Relaxed structures: MoRu2Ni

The outermost plane of Ni on both faces of a (100) film of MoRu2Ni was replaced by Co, Cu or Pt. The film has 24 atoms in its cell. They relaxed, at the in-plane lattice that an earlier step gave it.

A (100) film of MoRu2Ni, about 8 Å thick ({11-20} on the underlying hexagonal axes), relaxed in PBEsol:
24
Lattice="8.4203 0 0 0 4.5983 0 0 0 19.7813" pbc="T T F"
Ru 2.029 3.825 6.598
Ru 6.391 3.825 6.598
Mo 0 0.723 6.69
Ni 4.21 0.806 6.682
Mo 4.21 3.212 7.746
Ru 2.138 1.526 7.844
Ru 6.283 1.526 7.844
Ni 0 3.021 7.922
Mo 0 0.721 9.239
Ru 2.114 3.816 9.191
Ru 6.307 3.816 9.191
Ni 4.21 0.774 9.261
Mo 4.21 3.02 10.542
Ni 0 3.073 10.52
Ru 2.097 1.517 10.59
Ru 6.324 1.517 10.59
Ni 4.21 0.722 11.859
Ru 2.072 3.825 11.938
Ru 6.348 3.825 11.938
Mo 0 0.912 12.035
Mo 4.21 3.022 13.092
Ni 0 3.105 13.099
Ru 2.181 1.526 13.184
Ru 6.239 1.526 13.184

A (100) film of MoRu2Ni, about 8 Å thick ({11-20} on the underlying hexagonal axes), relaxed in r2SCAN:
24
Lattice="8.4203 0 0 0 4.5983 0 0 0 19.7813" pbc="T T F"
Ni 4.21 0.816 6.635
Ru 2.032 3.816 6.56
Ru 6.388 3.816 6.56
Mo 0 0.716 6.681
Mo 4.21 3.242 7.719
Ru 2.15 1.522 7.824
Ru 6.27 1.522 7.824
Ni 0 3.019 7.892
Mo 0 0.722 9.231
Ru 2.115 3.813 9.175
Ru 6.306 3.813 9.175
Ni 4.21 0.773 9.269
Ni 0 3.072 10.512
Ru 2.095 1.514 10.606
Ru 6.325 1.514 10.606
Mo 4.21 3.021 10.55
Ni 4.21 0.72 11.889
Ru 2.06 3.821 11.958
Ru 6.36 3.821 11.958
Mo 0 0.943 12.063
Mo 4.21 3.015 13.101
Ni 0 3.115 13.146
Ru 2.178 1.517 13.221
Ru 6.243 1.517 13.221

A (100) film of MoRu2Ni, about 8 Å thick ({11-20} on the underlying hexagonal axes), with Co for the outermost Ni, spin-polarized, relaxed in PBEsol:
24
Lattice="8.4203 0 0 0 4.5983 0 0 0 19.5857" pbc="T T F"
Ru 2.027 3.839 6.502
Ru 6.393 3.839 6.502
Mo 0 0.732 6.582
Co 4.21 0.767 6.602
Ru 2.148 1.531 7.742
Ru 6.272 1.531 7.742
Mo 4.21 3.189 7.658
Ni 0 3.024 7.835
Mo 0 0.722 9.129
Ni 4.21 0.777 9.142
Ru 2.107 3.819 9.096
Ru 6.314 3.819 9.096
Ni 0 3.076 10.443
Ru 2.103 1.52 10.49
Ru 6.317 1.52 10.49
Mo 4.21 3.021 10.457
Ni 4.21 0.725 11.751
Ru 2.062 3.83 11.844
Ru 6.359 3.83 11.844
Mo 0 0.89 11.928
Mo 4.21 3.032 13.003
Co 0 3.066 12.983
Ru 2.183 1.54 13.084
Ru 6.237 1.54 13.084

A (100) film of MoRu2Ni, about 8 Å thick ({11-20} on the underlying hexagonal axes), with Co for the outermost Ni, spin-polarized, relaxed in r2SCAN (doubtful):
24
Lattice="8.4203 0 0 0 4.5983 0 0 0 19.5857" pbc="T T F"
Co 4.21 0.777 6.482
Ru 2.026 3.817 6.463
Ru 6.395 3.817 6.463
Mo 0 0.729 6.559
Mo 4.21 3.194 7.649
Ru 2.146 1.528 7.725
Ru 6.275 1.528 7.725
Ni 0 3.039 7.8
Mo 0 0.734 9.121
Ni 4.21 0.788 9.147
Ru 2.111 3.818 9.082
Ru 6.31 3.818 9.082
Ni 0 3.088 10.438
Ru 2.1 1.519 10.504
Ru 6.321 1.519 10.504
Mo 4.21 3.033 10.465
Ni 4.21 0.74 11.786
Mo 0 0.895 11.937
Ru 2.064 3.827 11.861
Ru 6.356 3.827 11.861
Mo 4.21 3.028 13.027
Ru 2.184 1.518 13.123
Ru 6.236 1.518 13.123
Co 0 3.077 13.103

A (100) film of MoRu2Ni, about 8 Å thick ({11-20} on the underlying hexagonal axes), with Cu for the outermost Ni, relaxed in PBEsol:
24
Lattice="8.4203 0 0 0 4.5983 0 0 0 19.5857" pbc="T T F"
Cu 4.21 0.812 6.437
Ru 2.037 3.809 6.501
Ru 6.383 3.809 6.501
Mo 0 0.708 6.587
Mo 4.21 3.193 7.671
Ru 2.124 1.528 7.751
Ru 6.296 1.528 7.751
Ni 0 3.036 7.807
Mo 0 0.738 9.147
Ni 4.21 0.786 9.133
Ru 2.114 3.822 9.092
Ru 6.307 3.822 9.092
Mo 4.21 3.037 10.439
Ru 2.097 1.522 10.494
Ru 6.324 1.522 10.494
Ni 0 3.085 10.453
Ni 4.21 0.736 11.779
Ru 2.086 3.827 11.834
Ru 6.334 3.827 11.834
Mo 0 0.894 11.914
Mo 4.21 3.007 12.999
Ru 2.173 1.51 13.084
Ru 6.247 1.51 13.084
Cu 0 3.112 13.149

A (100) film of MoRu2Ni, about 8 Å thick ({11-20} on the underlying hexagonal axes), with Cu for the outermost Ni, relaxed in r2SCAN:
24
Lattice="8.4203 0 0 0 4.5983 0 0 0 19.5857" pbc="T T F"
Cu 4.21 0.826 6.378
Ru 2.046 3.802 6.467
Ru 6.374 3.802 6.467
Mo 0 0.7 6.575
Ru 2.138 1.524 7.731
Ru 6.283 1.524 7.731
Mo 4.21 3.216 7.652
Ni 0 3.033 7.773
Mo 0 0.742 9.133
Ni 4.21 0.789 9.133
Ru 2.112 3.816 9.079
Ru 6.309 3.816 9.079
Ru 2.099 1.517 10.507
Ru 6.322 1.517 10.507
Mo 4.21 3.041 10.452
Ni 0 3.088 10.452
Ni 4.21 0.734 11.813
Mo 0 0.917 11.934
Ru 2.072 3.823 11.854
Ru 6.348 3.823 11.854
Mo 4.21 3 13.011
Ru 2.164 1.502 13.118
Ru 6.256 1.502 13.118
Cu 0 3.125 13.208

A (100) film of MoRu2Ni, about 8 Å thick ({11-20} on the underlying hexagonal axes), with Pt for the outermost Ni, relaxed in PBEsol:
24
Lattice="8.4203 0 0 0 4.5983 0 0 0 19.5857" pbc="T T F"
Pt 4.21 0.829 6.335
Ru 1.985 3.81 6.481
Ru 6.435 3.81 6.481
Mo 0 0.727 6.597
Mo 4.21 3.194 7.626
Ru 2.119 1.534 7.771
Ru 6.301 1.534 7.771
Ni 0 3.007 7.844
Ru 2.116 3.821 9.08
Ru 6.304 3.821 9.08
Mo 0 0.725 9.173
Ni 4.21 0.776 9.16
Mo 4.21 3.024 10.413
Ni 0 3.075 10.426
Ru 2.094 1.522 10.506
Ru 6.327 1.522 10.506
Ni 4.21 0.708 11.741
Ru 2.091 3.834 11.814
Ru 6.329 3.834 11.814
Mo 0 0.895 11.959
Mo 4.21 3.026 12.989
Ru 2.225 1.511 13.104
Ru 6.195 1.511 13.104
Pt 0 3.128 13.251

A (100) film of MoRu2Ni, about 8 Å thick ({11-20} on the underlying hexagonal axes), with Pt for the outermost Ni, relaxed in r2SCAN:
24
Lattice="8.4203 0 0 0 4.5983 0 0 0 19.5857" pbc="T T F"
Pt 4.21 0.839 6.262
Ru 1.988 3.804 6.446
Ru 6.432 3.804 6.446
Mo 0 0.716 6.586
Mo 4.21 3.216 7.596
Ru 2.134 1.531 7.753
Ru 6.286 1.531 7.753
Ni 0 3.004 7.81
Ru 2.121 3.82 9.063
Ru 6.299 3.82 9.063
Mo 0 0.73 9.163
Ni 4.21 0.776 9.173
Mo 4.21 3.029 10.423
Ni 0 3.075 10.413
Ru 2.089 1.521 10.522
Ru 6.332 1.521 10.522
Ni 4.21 0.705 11.776
Ru 2.076 3.83 11.833
Ru 6.344 3.83 11.833
Mo 0 0.917 11.989
Mo 4.21 3.015 12.999
Ru 2.222 1.505 13.14
Ru 6.198 1.505 13.14
Pt 0 3.138 13.323
